ZnCd3Te3Se (R3m)

This crystal was derived from CdTe (F-43m) by replacing 25% of the Cd by Zn in an ordered pattern, then replacing 25% of the Te by Se in an ordered pattern.

How was it computed?
We optimised the atoms and lattice with plane-wave LDA in our DFT code, keeping the symmetry. We then ran the hybrid HSE06 (VASP) on the result. For comparison we relaxed it with the machine-learned potential PET-OMat-S.

Computing times, on virtual CPUs of a shared Intel Xeon (Granite Rapids) server
Method | k-points | One run
LDA (our DFT code) | 4×4×4 | 58 s on 1 CPU
r2SCAN+D3(BJ) (our DFT code) | 4×4×4 | 46 s on 1 CPU
HSE06 (VASP) | 2×2×2 | not given
PET-OMat-S | n/a | under 1 s on 1 CPU
One run is the wall time to compute the 8-atom cell from scratch, at fixed geometry with those k-points, plus any analysis of its bands, orbitals and charges, which differs between methods.

Spin-orbit coupling is left out of the properties listed below, though the crystal holds Te.

Where are the atoms?
data_ZnCd3Te3Se
_symmetry_space_group_name_H-M 'R3m'
_symmetry_Int_Tables_number 160
_cell_length_a 8.786
_cell_length_b 8.786
_cell_length_c 10.709
_cell_angle_alpha 90
_cell_angle_beta 90
_cell_angle_gamma 120
loop_
_atom_site_label
_atom_site_fract_x
_atom_site_fract_y
_atom_site_fract_z
Zn1 0 0 0.9899
Cd1 0.5055 0.011 0.0038
Se1 0 0 0.7604
Te1 0.1594 0.3188 0.0794

What does the calculation predict?
Property | Method and value
Band gap (eV) | LDA gives 0.56, HSE06 gives 1.67
Formation energy (eV/atom) | LDA gives −0.402, PET-OMat-S gives −0.494
Volume per atom (Å³) | LDA gives 29.83, PET-OMat-S gives 32.92
Bulk modulus (GPa) | LDA gives 51, PET-OMat-S gives 39
Harmonic-mean electron mass (m_e) | LDA gives 0.053
Harmonic-mean hole mass (m_e) | LDA gives 0.14

In LDA the gap is direct in this ordered cell; the valence edge is mainly Te p; the conduction edge is mainly Cd s and Te s.

What is known of its stability?
At 0 K, LDA finds no imaginary vibration at the zone centre. Its LDA energy of mixing from ZnCd3Te4 and ZnCd3Se4 in the P-43m structure is +12 meV/atom.